Relaxed structures: TlSnGaF6

In TlSnGaF6, one Sn atom in 6 was replaced by Ag, Sb or Pb. All runs used one cell of 54 atoms, in which the atoms and the lattice relaxed.

TlSnGaF6 (P3), relaxed in r2SCAN:
{"group": "P3", "cell": {"a": 5.688, "c": 5.28}, "sites": [["F", "3d", 0.349, 0.2094, 0.3691], ["F", "3d", 0.4814, 0.0043, 0.7583], ["Ga", "1c", "2/3", "1/3", 0.5562], ["Sn", "1b", "1/3", "2/3", 0.4802], ["Tl", "1a", 0, 0, 0.9838]]}

TlSnGaF6 (P3), relaxed in PBEsol:
{"group": "P3", "cell": {"a": 5.691, "c": 5.431}, "sites": [["F", "3d", 0.3541, 0.1133, 0.6309], ["F", "3d", 0.462, 0.4535, 0.2461], ["Ga", "1c", "2/3", "1/3", 0.4432], ["Sn", "1b", "1/3", "2/3", 0.5201], ["Tl", "1a", 0, 0, 0.0035]]}

Ag substituting for Sn in TlSnGaF6 (P3), 1 in 6, spin-polarized, relaxed in r2SCAN:
{"group": "R3", "cell": {"a": 9.83, "c": 32.264}, "sites": [["Ag", "3a", 0, 0, 0.9196], ["F", "9b", 0.0113, 0.8371, 0.7935], ["F", "9b", 0.0221, 0.845, 0.4593], ["F", "9b", 0.0222, 0.8395, 0.1285], ["F", "9b", 0.0283, 0.8529, 0.6177], ["F", "9b", 0.0323, 0.8096, 0.9648], ["F", "9b", 0.0582, 0.8719, 0.2898], ["F", "9b", 0.166, 0.8011, 0.223], ["F", "9b", 0.1697, 0.8069, 0.3948], ["F", "9b", 0.17, 0.7655, 0.5572], ["F", "9b", 0.1735, 0.8129, 0.0635], ["F", "9b", 0.176, 0.8132, 0.7326], ["F", "9b", 0.205, 0.4121, 0.8987], ["Ga", "9b", 0.0001, 0.6687, 0.4274], ["Ga", "9b", 0.0006, 0.6713, 0.2578], ["Sn", "3a", 0, 0, 0.084], ["Sn", "3a", 0, 0, 0.2494], ["Sn", "3a", 0, 0, 0.4124], ["Sn", "3a", 0, 0, 0.5718], ["Sn", "3a", 0, 0, 0.7469], ["Tl", "9b", 0.0148, 0.3454, 0.4983], ["Tl", "9b", 0.0245, 0.3466, 0.6657]]}

Ag substituting for Sn in TlSnGaF6 (P3), 1 in 6, spin-polarized, relaxed in PBEsol:
{"group": "R3", "cell": {"a": 9.845, "c": 33.069}, "sites": [["Ag", "3a", 0, 0, 0.2532], ["F", "9b", 0.0227, 0.8402, 0.1263], ["F", "9b", 0.035, 0.8424, 0.4608], ["F", "9b", 0.0357, 0.8503, 0.7914], ["F", "9b", 0.0398, 0.8555, 0.952], ["F", "9b", 0.0432, 0.8179, 0.296], ["F", "9b", 0.0617, 0.8697, 0.6234], ["F", "9b", 0.1702, 0.762, 0.8905], ["F", "9b", 0.1744, 0.7973, 0.5583], ["F", "9b", 0.1759, 0.7963, 0.7278], ["F", "9b", 0.178, 0.8018, 0.396], ["F", "9b", 0.1808, 0.8028, 0.0653], ["F", "9b", 0.2043, 0.7846, 0.2302], ["Ga", "9b", 0.0006, 0.6691, 0.7605], ["Ga", "9b", 0.0014, 0.6703, 0.5912], ["Sn", "3a", 0, 0, 0.0802], ["Sn", "3a", 0, 0, 0.4178], ["Sn", "3a", 0, 0, 0.5845], ["Sn", "3a", 0, 0, 0.7455], ["Sn", "3a", 0, 0, 0.907], ["Tl", "9b", 0.0201, 0.3481, 0.8339], ["Tl", "9b", 0.0235, 0.3469, 0.0009]]}

Sb substituting for Sn in TlSnGaF6 (P3), 1 in 6, spin-polarized, relaxed in r2SCAN:
{"group": "R3", "cell": {"a": 9.859, "c": 31.503}, "sites": [["F", "9b", 0.0003, 0.8286, 0.3715], ["F", "9b", 0.006, 0.4997, 0.7684], ["F", "9b", 0.0187, 0.5171, 0.2721], ["F", "9b", 0.0189, 0.5174, 0.9387], ["F", "9b", 0.0194, 0.5169, 0.6051], ["F", "9b", 0.0205, 0.5226, 0.1065], ["F", "9b", 0.1581, 0.8155, 0.7738], ["F", "9b", 0.1618, 0.1595, 0.7098], ["F", "9b", 0.1664, 0.6743, 0.7052], ["F", "9b", 0.17, 0.6778, 0.8735], ["F", "9b", 0.1701, 0.6774, 0.2069], ["F", "9b", 0.1707, 0.6783, 0.54], ["Ga", "9b", 0.0002, 0.6632, 0.7407], ["Ga", "9b", 0.0004, 0.6668, 0.574], ["Sb", "3a", 0, 0, 0.7572], ["Sn", "3a", 0, 0, 0.0854], ["Sn", "3a", 0, 0, 0.2532], ["Sn", "3a", 0, 0, 0.4185], ["Sn", "3a", 0, 0, 0.5867], ["Sn", "3a", 0, 0, 0.92], ["Tl", "9b", 0.0022, 0.3337, 0.0032], ["Tl", "9b", 0.0027, 0.3336, 0.1695]]}

Sb substituting for Sn in TlSnGaF6 (P3), 1 in 6, spin-polarized, relaxed in PBEsol:
{"group": "R3", "cell": {"a": 9.852, "c": 32.524}, "sites": [["F", "9b", 0.0176, 0.8476, 0.6238], ["F", "9b", 0.0184, 0.8321, 0.9619], ["F", "9b", 0.0253, 0.8416, 0.7924], ["F", "9b", 0.0285, 0.8445, 0.4585], ["F", "9b", 0.0289, 0.843, 0.1257], ["F", "9b", 0.0325, 0.8455, 0.2925], ["F", "9b", 0.1646, 0.8022, 0.225], ["F", "9b", 0.1768, 0.8012, 0.3942], ["F", "9b", 0.1774, 0.8024, 0.0612], ["F", "9b", 0.178, 0.803, 0.7285], ["F", "9b", 0.179, 0.7987, 0.5621], ["F", "9b", 0.1835, 0.814, 0.8979], ["Ga", "9b", 0.0001, 0.6672, 0.426], ["Ga", "9b", 0.002, 0.6676, 0.926], ["Sb", "3a", 0, 0, 0.5775], ["Sn", "3a", 0, 0, 0.0802], ["Sn", "3a", 0, 0, 0.2465], ["Sn", "3a", 0, 0, 0.4125], ["Sn", "3a", 0, 0, 0.7464], ["Sn", "3a", 0, 0, 0.9161], ["Tl", "9b", 0.0002, 0.3306, 0.9992], ["Tl", "9b", 0.0005, 0.3309, 0.8327]]}

Pb substituting for Sn in TlSnGaF6 (P3), 1 in 6, relaxed in r2SCAN:
{"group": "R3", "cell": {"a": 9.865, "c": 31.446}, "sites": [["F", "9b", 0.0098, 0.826, 0.2964], ["F", "9b", 0.0129, 0.8381, 0.1273], ["F", "9b", 0.0129, 0.8374, 0.4605], ["F", "9b", 0.013, 0.841, 0.9582], ["F", "9b", 0.0145, 0.8387, 0.7934], ["F", "9b", 0.018, 0.8429, 0.6255], ["F", "9b", 0.1635, 0.8092, 0.5596], ["F", "9b", 0.1696, 0.8139, 0.3953], ["F", "9b", 0.1698, 0.8226, 0.2293], ["F", "9b", 0.1706, 0.8131, 0.7282], ["F", "9b", 0.171, 0.8152, 0.0622], ["F", "9b", 0.1742, 0.8086, 0.8941], ["Ga", "9b", 0.0004, 0.6682, 0.2598], ["Ga", "9b", 0.0009, 0.6669, 0.7598], ["Pb", "3a", 0, 0, 0.2434], ["Sn", "3a", 0, 0, 0.08], ["Sn", "3a", 0, 0, 0.4136], ["Sn", "3a", 0, 0, 0.5794], ["Sn", "3a", 0, 0, 0.7466], ["Sn", "3a", 0, 0, 0.9117], ["Tl", "9b", 0.001, 0.3376, 0.1629], ["Tl", "9b", 0.0059, 0.3392, 0.9965]]}

Pb substituting for Sn in TlSnGaF6 (P3), 1 in 6, relaxed in PBEsol:
{"group": "R3", "cell": {"a": 9.873, "c": 32.403}, "sites": [["F", "9b", 0.0224, 0.8299, 0.2953], ["F", "9b", 0.0264, 0.8463, 0.9576], ["F", "9b", 0.0268, 0.8427, 0.1262], ["F", "9b", 0.028, 0.8423, 0.4597], ["F", "9b", 0.0294, 0.8443, 0.7924], ["F", "9b", 0.036, 0.85, 0.6249], ["F", "9b", 0.1736, 0.7997, 0.5598], ["F", "9b", 0.177, 0.7971, 0.894], ["F", "9b", 0.1773, 0.8017, 0.3951], ["F", "9b", 0.1773, 0.8004, 0.7279], ["F", "9b", 0.1784, 0.8021, 0.0622], ["F", "9b", 0.179, 0.808, 0.2298], ["Ga", "9b", 0.0002, 0.6656, 0.2598], ["Ga", "9b", 0.0007, 0.6672, 0.7597], ["Pb", "3a", 0, 0, 0.2456], ["Sn", "3a", 0, 0, 0.0799], ["Sn", "3a", 0, 0, 0.4138], ["Sn", "3a", 0, 0, 0.5794], ["Sn", "3a", 0, 0, 0.7463], ["Sn", "3a", 0, 0, 0.9113], ["Tl", "9b", 0.0011, 0.3364, 0.1654], ["Tl", "9b", 0.0061, 0.3382, 0.9988]]}
